Relaxed structures: CaAu3Zn3

Films of CaAu3Zn3 were cut with (0001) or (11-20) faces. Each has the bulk's composition, and bare surfaces. Indices refer to the conventional cell of the ordered crystal (P63/m). The in-plane lattice was held at the bulk's, and all atoms relaxed.

The (11-20) surface of CaAu3Zn3 (P63/m), 8.3 Å film, relaxed in r2SCAN:
28
Lattice="4.1478 0 0 0 14.6148 0 0 0 20.9367" pbc="T T F"
Au 1.037 9.143 6.187
Au 1.037 0.135 7.038
Zn 3.111 5.75 7.624
Zn 1.037 7.099 7.699
Zn 3.111 8.674 7.734
Ca 1.037 11.559 7.819
Ca 3.111 2.217 7.86
Au 1.037 4.427 8.252
Au 3.111 13.6 8.519
Zn 1.037 0.009 9.737
Au 3.111 10.369 9.725
Zn 1.037 8.835 9.844
Zn 1.037 6.261 10.135
Au 1.037 2.603 10.387
Au 3.111 4.704 10.549
Zn 3.111 1.046 10.802
Zn 3.111 13.087 11.093
Zn 3.111 7.298 11.199
Au 1.037 11.553 11.211
Au 1.037 8.322 12.417
Au 3.111 2.881 12.685
Ca 1.037 5.09 13.076
Ca 3.111 10.364 13.118
Zn 3.111 0.208 13.238
Zn 1.037 13.249 13.202
Zn 1.037 1.558 13.313
Au 3.111 7.172 13.898
Au 3.111 12.779 14.749

The (11-20) surface of CaAu3Zn3 (P63/m), 8.3 Å film, relaxed in PBEsol:
28
Lattice="4.1873 0 0 0 14.3387 0 0 0 20.9367" pbc="T T F"
Au 1.047 8.958 6.202
Au 1.047 0.035 7.289
Zn 1.047 6.864 7.579
Zn 3.14 8.473 7.724
Zn 3.14 5.602 7.798
Ca 1.047 11.355 7.786
Ca 3.14 2.093 7.973
Au 1.047 4.247 8.293
Au 3.14 13.267 8.726
Zn 1.047 8.723 9.636
Au 3.14 10.23 9.701
Zn 1.047 14.186 9.996
Zn 1.047 6.164 10.078
Au 1.047 2.534 10.461
Au 3.14 4.635 10.476
Zn 3.14 1.005 10.859
Zn 3.14 7.322 10.941
Au 1.047 11.278 11.236
Zn 3.14 12.785 11.3
Au 1.047 8.241 12.211
Au 3.14 2.922 12.644
Ca 1.047 5.076 12.963
Zn 1.047 1.567 13.138
Ca 3.14 10.153 13.15
Zn 1.047 13.036 13.212
Zn 3.14 0.305 13.358
Au 3.14 7.134 13.648
Au 3.14 12.55 14.734
